Relaxed structures: K4Na2AsP

In K4Na2AsP, every K atom was replaced by Rb or Cs. Each began in the structure of K4Na2AsP, and the atoms and the lattice relaxed within its symmetry.

K4Na2AsP (P-6m2), relaxed in r2SCAN (our DFT code):
{"group": "P-6m2", "cell": {"a": 5.267, "c": 10.412}, "sites": [["As", "1b", 0, 0, 0.5], ["K", "2g", 0, 0, 0.1617], ["K", "2i", "2/3", "1/3", 0.333], ["Na", "1c", "1/3", "2/3", 0], ["Na", "1d", "1/3", "2/3", 0.5], ["P", "1e", "2/3", "1/3", 0]]}

K4Na2AsP (P-6m2), relaxed in BEEF-vdW (VASP):
{"group": "P-6m2", "cell": {"a": 5.353, "c": 10.693}, "sites": [["As", "1b", 0, 0, 0.5], ["K", "2g", 0, 0, 0.1612], ["K", "2i", "2/3", "1/3", 0.3327], ["Na", "1c", "1/3", "2/3", 0], ["Na", "1d", "1/3", "2/3", 0.5], ["P", "1e", "2/3", "1/3", 0]]}

Rb4Na2AsP (P-6m2), relaxed in PBEsol (our DFT code):
{"group": "P-6m2", "cell": {"a": 5.327, "c": 11.072}, "sites": [["As", "1b", 0, 0, 0.5], ["Na", "1c", "1/3", "2/3", 0], ["Na", "1d", "1/3", "2/3", 0.5], ["P", "1e", "2/3", "1/3", 0], ["Rb", "2g", 0, 0, 0.1598], ["Rb", "2i", "2/3", "1/3", 0.3351]]}

Rb4Na2AsP (P-6m2), relaxed in HSE06 (our DFT code):
{"group": "P-6m2", "cell": {"a": 5.365, "c": 11.324}, "sites": [["As", "1b", 0, 0, 0.5], ["Na", "1c", "1/3", "2/3", 0], ["Na", "1d", "1/3", "2/3", 0.5], ["P", "1e", "2/3", "1/3", 0], ["Rb", "2g", 0, 0, 0.1582], ["Rb", "2i", "2/3", "1/3", 0.3366]]}

Cs4Na2AsP (P-6m2), relaxed in PBEsol (our DFT code):
{"group": "P-6m2", "cell": {"a": 5.313, "c": 12.398}, "sites": [["As", "1b", 0, 0, 0.5], ["Cs", "2g", 0, 0, 0.1534], ["Cs", "2i", "2/3", "1/3", 0.3418], ["Na", "1c", "1/3", "2/3", 0], ["Na", "1d", "1/3", "2/3", 0.5], ["P", "1e", "2/3", "1/3", 0]]}

Cs4Na2AsP (P-6m2), relaxed in HSE06 (our DFT code) (doubtful: it relaxed to a cell whose proportions differ from the given one's by over 8%):
{"group": "P-6m2", "cell": {"a": 5.274, "c": 14.12}, "sites": [["As", "1b", 0, 0, 0.5], ["Cs", "2g", 0, 0, 0.1413], ["Cs", "2i", "2/3", "1/3", 0.3541], ["Na", "1c", "1/3", "2/3", 0], ["Na", "1d", "1/3", "2/3", 0.5], ["P", "1e", "2/3", "1/3", 0]]}

Rb4Na2AsP (P-6m2), held on the lattice of K4Na2AsP, relaxed in r2SCAN (our DFT code):
{"group": "P-6m2", "cell": {"a": 5.267, "c": 10.413}, "sites": [["As", "1b", 0, 0, 0.5], ["Na", "1c", "1/3", "2/3", 0], ["Na", "1d", "1/3", "2/3", 0.5], ["P", "1e", "2/3", "1/3", 0], ["Rb", "2g", 0, 0, 0.1636], ["Rb", "2i", "2/3", "1/3", 0.3315]]}

Rb4Na2AsP (P-6m2), held on the lattice of K4Na2AsP, relaxed in PBEsol (our DFT code):
{"group": "P-6m2", "cell": {"a": 5.245, "c": 10.324}, "sites": [["As", "1b", 0, 0, 0.5], ["Na", "1c", "1/3", "2/3", 0], ["Na", "1d", "1/3", "2/3", 0.5], ["P", "1e", "2/3", "1/3", 0], ["Rb", "2g", 0, 0, 0.1635], ["Rb", "2i", "2/3", "1/3", 0.3314]]}

Rb4Na2AsP (P-6m2), held on the lattice of K4Na2AsP, relaxed in HSE06 (our DFT code):
{"group": "P-6m2", "cell": {"a": 5.278, "c": 10.469}, "sites": [["As", "1b", 0, 0, 0.5], ["Na", "1c", "1/3", "2/3", 0], ["Na", "1d", "1/3", "2/3", 0.5], ["P", "1e", "2/3", "1/3", 0], ["Rb", "2g", 0, 0, 0.163], ["Rb", "2i", "2/3", "1/3", 0.3317]]}
